Relaxed structures: MgHgS2

In MgHgS2, every S atom was replaced by Se or Te. Each began in the structure of MgHgS2, and the atoms and the lattice relaxed within its symmetry.

MgHgS2 (P3m1), relaxed in LDA+SOC (our DFT code):
{"group": "P3m1", "cell": {"a": 4.046, "c": 13.025}, "sites": [["Hg", "1a", 0, 0, 0.2563], ["Hg", "1c", "2/3", "1/3", 0.9962], ["Mg", "1a", 0, 0, 0.7428], ["Mg", "1c", "2/3", "1/3", 0.5023], ["S", "1a", 0, 0, 0.4492], ["S", "1a", 0, 0, 0.93], ["S", "1c", "2/3", "1/3", 0.1887], ["S", "1c", "2/3", "1/3", 0.6885]]}

MgHgS2 (P3m1), relaxed in MS-PBEl (VASP):
{"group": "P3m1", "cell": {"a": 4.141, "c": 13.379}, "sites": [["Hg", "1a", 0, 0, 0.2577], ["Hg", "1c", "2/3", "1/3", 0.9957], ["Mg", "1a", 0, 0, 0.742], ["Mg", "1c", "2/3", "1/3", 0.5032], ["S", "1a", 0, 0, 0.4509], ["S", "1a", 0, 0, 0.9278], ["S", "1c", "2/3", "1/3", 0.1887], ["S", "1c", "2/3", "1/3", 0.6879]]}

MgHgS2 (P3m1), relaxed in WC (SIESTA):
{"group": "P3m1", "cell": {"a": 4.139, "c": 13.166}, "sites": [["Hg", "1a", 0, 0, 0.2556], ["Hg", "1c", "2/3", "1/3", 0.9938], ["Mg", "1a", 0, 0, 0.7422], ["Mg", "1c", "2/3", "1/3", 0.5024], ["S", "1a", 0, 0, 0.4505], ["S", "1a", 0, 0, 0.9305], ["S", "1c", "2/3", "1/3", 0.1893], ["S", "1c", "2/3", "1/3", 0.6898]]}

MgHgSe2 (P3m1), relaxed in HSE06 (our DFT code):
{"group": "P3m1", "cell": {"a": 4.304, "c": 13.934}, "sites": [["Hg", "1a", 0, 0, 0.2562], ["Hg", "1c", "2/3", "1/3", 0.9967], ["Mg", "1a", 0, 0, 0.7433], ["Mg", "1c", "2/3", "1/3", 0.5028], ["Se", "1a", 0, 0, 0.4485], ["Se", "1a", 0, 0, 0.9296], ["Se", "1c", "2/3", "1/3", 0.1887], ["Se", "1c", "2/3", "1/3", 0.6882]]}

MgHgSe2 (P3m1), relaxed in MS-PBEl (VASP):
{"group": "P3m1", "cell": {"a": 4.33, "c": 14.009}, "sites": [["Hg", "1a", 0, 0, 0.2559], ["Hg", "1c", "2/3", "1/3", 0.9966], ["Mg", "1a", 0, 0, 0.7437], ["Mg", "1c", "2/3", "1/3", 0.5022], ["Se", "1a", 0, 0, 0.4481], ["Se", "1a", 0, 0, 0.9307], ["Se", "1c", "2/3", "1/3", 0.1886], ["Se", "1c", "2/3", "1/3", 0.6882]]}

MgHgSe2 (P3m1), relaxed in WC (SIESTA):
{"group": "P3m1", "cell": {"a": 4.335, "c": 13.793}, "sites": [["Hg", "1a", 0, 0, 0.2545], ["Hg", "1c", "2/3", "1/3", 0.9942], ["Mg", "1a", 0, 0, 0.7431], ["Mg", "1c", "2/3", "1/3", 0.5023], ["Se", "1a", 0, 0, 0.4488], ["Se", "1a", 0, 0, 0.9319], ["Se", "1c", "2/3", "1/3", 0.1891], ["Se", "1c", "2/3", "1/3", 0.6902]]}

MgHgTe2 (P3m1), relaxed in HSE06 (our DFT code):
{"group": "P3m1", "cell": {"a": 4.611, "c": 15.029}, "sites": [["Hg", "1a", 0, 0, 0.2529], ["Hg", "1c", "2/3", "1/3", 0.9992], ["Mg", "1a", 0, 0, 0.7471], ["Mg", "1c", "2/3", "1/3", 0.5012], ["Te", "1a", 0, 0, 0.4426], ["Te", "1a", 0, 0, 0.9345], ["Te", "1c", "2/3", "1/3", 0.1885], ["Te", "1c", "2/3", "1/3", 0.688]]}

MgHgTe2 (P3m1), relaxed in PBEsol (VASP):
{"group": "P3m1", "cell": {"a": 4.588, "c": 14.937}, "sites": [["Hg", "1a", 0, 0, 0.2524], ["Hg", "1c", "2/3", "1/3", 0.9994], ["Mg", "1a", 0, 0, 0.7474], ["Mg", "1c", "2/3", "1/3", 0.5008], ["Te", "1a", 0, 0, 0.4421], ["Te", "1a", 0, 0, 0.9352], ["Te", "1c", "2/3", "1/3", 0.1885], ["Te", "1c", "2/3", "1/3", 0.6881]]}

MgHgTe2 (P3m1), relaxed in r2SCAN (our DFT code):
{"group": "P3m1", "cell": {"a": 4.614, "c": 15.05}, "sites": [["Hg", "1a", 0, 0, 0.2532], ["Hg", "1c", "2/3", "1/3", 0.9993], ["Mg", "1a", 0, 0, 0.7469], ["Mg", "1c", "2/3", "1/3", 0.5012], ["Te", "1a", 0, 0, 0.4431], ["Te", "1a", 0, 0, 0.934], ["Te", "1c", "2/3", "1/3", 0.1884], ["Te", "1c", "2/3", "1/3", 0.688]]}

MgHgTe2 (P3m1), relaxed in LDA+SOC (our DFT code):
{"group": "P3m1", "cell": {"a": 4.524, "c": 14.759}, "sites": [["Hg", "1a", 0, 0, 0.2519], ["Hg", "1c", "2/3", "1/3", 0], ["Mg", "1a", 0, 0, 0.7482], ["Mg", "1c", "2/3", "1/3", 0.5004], ["Te", "1a", 0, 0, 0.4408], ["Te", "1a", 0, 0, 0.9363], ["Te", "1c", "2/3", "1/3", 0.1883], ["Te", "1c", "2/3", "1/3", 0.688]]}

MgHgTe2 (P3m1), relaxed in MS-PBEl (VASP):
{"group": "P3m1", "cell": {"a": 4.628, "c": 15.088}, "sites": [["Hg", "1a", 0, 0, 0.2515], ["Hg", "1c", "2/3", "1/3", 0.9998], ["Mg", "1a", 0, 0, 0.7486], ["Mg", "1c", "2/3", "1/3", 0.5003], ["Te", "1a", 0, 0, 0.4405], ["Te", "1a", 0, 0, 0.937], ["Te", "1c", "2/3", "1/3", 0.1883], ["Te", "1c", "2/3", "1/3", 0.688]]}

MgHgTe2 (P3m1), relaxed in WC (SIESTA):
{"group": "P3m1", "cell": {"a": 4.619, "c": 14.911}, "sites": [["Hg", "1a", 0, 0, 0.2512], ["Hg", "1c", "2/3", "1/3", 0.9979], ["Mg", "1a", 0, 0, 0.7475], ["Mg", "1c", "2/3", "1/3", 0.5013], ["Te", "1a", 0, 0, 0.4415], ["Te", "1a", 0, 0, 0.9365], ["Te", "1c", "2/3", "1/3", 0.1886], ["Te", "1c", "2/3", "1/3", 0.6895]]}

MgHgSe2 (P3m1), held on the lattice of MgHgS2, relaxed in HSE06 (our DFT code):
{"group": "P3m1", "cell": {"a": 4.114, "c": 13.282}, "sites": [["Hg", "1a", 0, 0, 0.2593], ["Hg", "1c", "2/3", "1/3", 0.9963], ["Mg", "1a", 0, 0, 0.7398], ["Mg", "1c", "2/3", "1/3", 0.503], ["Se", "1a", 0, 0, 0.4523], ["Se", "1a", 0, 0, 0.926], ["Se", "1c", "2/3", "1/3", 0.1887], ["Se", "1c", "2/3", "1/3", 0.6887]]}

MgHgSe2 (P3m1), held on the lattice of MgHgS2, relaxed in PBEsol (VASP):
{"group": "P3m1", "cell": {"a": 4.101, "c": 13.192}, "sites": [["Hg", "1a", 0, 0, 0.2597], ["Hg", "1c", "2/3", "1/3", 0.9959], ["Mg", "1a", 0, 0, 0.7387], ["Mg", "1c", "2/3", "1/3", 0.5026], ["Se", "1a", 0, 0, 0.4534], ["Se", "1a", 0, 0, 0.9257], ["Se", "1c", "2/3", "1/3", 0.1889], ["Se", "1c", "2/3", "1/3", 0.6891]]}

MgHgSe2 (P3m1), held on the lattice of MgHgS2, relaxed in r2SCAN (our DFT code):
{"group": "P3m1", "cell": {"a": 4.111, "c": 13.311}, "sites": [["Hg", "1a", 0, 0, 0.26], ["Hg", "1c", "2/3", "1/3", 0.9966], ["Mg", "1a", 0, 0, 0.7396], ["Mg", "1c", "2/3", "1/3", 0.5032], ["Se", "1a", 0, 0, 0.4528], ["Se", "1a", 0, 0, 0.9251], ["Se", "1c", "2/3", "1/3", 0.1884], ["Se", "1c", "2/3", "1/3", 0.6884]]}

MgHgSe2 (P3m1), held on the lattice of MgHgS2, relaxed in MS-PBEl (VASP):
{"group": "P3m1", "cell": {"a": 4.141, "c": 13.378}, "sites": [["Hg", "1a", 0, 0, 0.2585], ["Hg", "1c", "2/3", "1/3", 0.9966], ["Mg", "1a", 0, 0, 0.7411], ["Mg", "1c", "2/3", "1/3", 0.5022], ["Se", "1a", 0, 0, 0.451], ["Se", "1a", 0, 0, 0.9278], ["Se", "1c", "2/3", "1/3", 0.1885], ["Se", "1c", "2/3", "1/3", 0.6883]]}

MgHgSe2 (P3m1), held on the lattice of MgHgS2, relaxed in WC (SIESTA):
{"group": "P3m1", "cell": {"a": 4.139, "c": 13.165}, "sites": [["Hg", "1a", 0, 0, 0.259], ["Hg", "1c", "2/3", "1/3", 0.9934], ["Mg", "1a", 0, 0, 0.7381], ["Mg", "1c", "2/3", "1/3", 0.5027], ["Se", "1a", 0, 0, 0.4543], ["Se", "1a", 0, 0, 0.9267], ["Se", "1c", "2/3", "1/3", 0.1891], ["Se", "1c", "2/3", "1/3", 0.6907]]}
